KScHg2F8 (Cm)

This crystal was built from KScZn2F8 (Cm; itself made from BaMgF4 by substitution) by replacing Zn by Hg.

How was it computed?
PBE: plane-wave DFT (GPAW), gave the structure
PET-MAD-S 1.6: machine-learned potential, relaxed for itself
r2SCAN: meta-GGA DFT (VASP), at the PBE geometry

Computing times, on virtual CPUs of a shared server
Method | k-points | One run
PBE (GPAW) | 6×6×4 | 4.2 min on 8 CPUs
r2SCAN (VASP) | 6×6×4 | not given
PET-MAD-S 1.6 | n/a | under 1 s on 1 CPU
One run is the wall time to compute the 12-atom cell from scratch, at fixed geometry with those k-points, plus any analysis of its bands, orbitals and charges, which differs between methods.

An atom moved by 1.7 Å as the cell relaxed, so its bonds may not be those that it was built with. The cell's proportions changed by 26% as it relaxed. Spin-orbit coupling is left out of the properties listed below, though the crystal holds Hg.

Where are the atoms?
The crystal is monoclinic, Cm (No. 8), with a = 19.250 Å, b = 4.086 Å, c = 6.923 Å, β = 104.1°. Its sites are F 2a (0.3657, 0, 0.621), 2a (0.5848, 0, 0.304), 2a (0.7665, 0, 0.547), 2a (0.2101, 0, 0.264), 2a (0.0677, 0, 0.927), 2a (0.9634, 0, 0.435), 2a (0.2072, 0, 0.745), 2a (0.9232, 0, 0.995); K 2a (0.6681, 0, 0.979); Sc 2a (0.2598, 0, 0.542); Hg 2a (0.9452, 0, 0.716), 2a (0.0382, 0, 0.225).

What does the calculation predict?
Band gap (eV): PBE gives 2.11, r2SCAN gives 2.40
Formation energy (eV/atom): PBE gives −2.452, PET-MAD-S 1.6 gives −2.644
Volume per atom (Å³): PBE gives 22.01, PET-MAD-S 1.6 gives 20.54
Harmonic-mean electron mass (m_e): PBE gives 0.841

In PBE the gap is indirect; the valence edge is mainly F p and Hg d; the conduction edge is mainly Hg s and F p.

What is known of its stability?
At 0 K, PET-MAD-S 1.6 finds it unstable against strain.